Mn3NiSe6 (R-3)

This crystal was derived from V2Se3 (R-3) by replacing V by Ni, then replacing 75% of the Ni by Mn in an ordered pattern.

GPAW relaxed the cell in PBEsol, with GPAW's PBE PAW data sets, plane waves to 600 eV, Gaussian smearing of 0.1 eV. A copy was also relaxed with the machine-learned potential MACE-MPA-0.

Computing times, on virtual CPUs of a shared AMD EPYC server
Method | k-points | One run
PBEsol (GPAW) | 6×6×6 | 4.2 min on 8 CPUs
r2SCAN (VASP) | 6×6×6 | not given
HSE06 (VASP) | 4×4×4 | not given
MACE-MPA-0 | n/a | under 1 s on 1 CPU
PBEsol+DMFT (w2dynamics) | 6×6×6 | not given
One run is the wall time to compute the 10-atom cell from scratch, at fixed geometry with those k-points, plus any analysis of its bands, orbitals and charges, which differs between methods. DMFT's k-points and times are for primitive cells, which can have fewer atoms, and one run covers its bands and all the iterations of its loop.

The formation energy's elemental references include antiferromagnetic fcc Mn. The density of states is a broadened average over interpolated bands, and can be 20% or more from the value at the Fermi level itself. The spins were started parallel, and another order may lie lower.

Formation energy (eV/atom): PBEsol gives −0.405, MACE-MPA-0 gives −0.445
Spin moment per atom (μB): PBEsol gives 0.84
Volume per atom (Å³): PBEsol gives 17.64, MACE-MPA-0 gives 19.77
Bulk modulus (GPa): MACE-MPA-0 gives 44
Density of states within 0.4 eV of E_F (states/eV per atom): PBEsol gives 0.68

It has no band gap in PBEsol. Dynamical mean-field theory (PBEsol+DMFT in w2dynamics; U = 6 eV and J = 0.76 eV on Mn d; U = 8.5 eV and J = 0.93 eV on Ni d; a static U of 3 eV on Se p) describes the paramagnet at 600 K. Such results depend on U and J, and some true Mott insulators stay metals. The paramagnet is a bad metal, in which d electrons of Mn scatter too strongly to form quasiparticles, so it has no mass enhancement. It has unscreened d moments of up to 3.1 μB.

At 0 K, MACE-MPA-0 finds no imaginary vibration in a supercell of 80 atoms. Its PBEsol energy of mixing from Ni2Se3 and Mn2Se3 in the R-3 structure is −15 meV/atom.

{"space_group": "R-3 (No. 148, hexagonal axes)", "abc_angstrom": [6.071, 6.071, 16.58], "angles": [90, 90, 120], "sites": [["Ni", "3a", 0, 0, 0], ["Mn", "3b", 0, 0, 0.5], ["Mn", "6c", 0, 0, 0.1676], ["Se", "18f", 0.0017, 0.3372, 0.0819]]}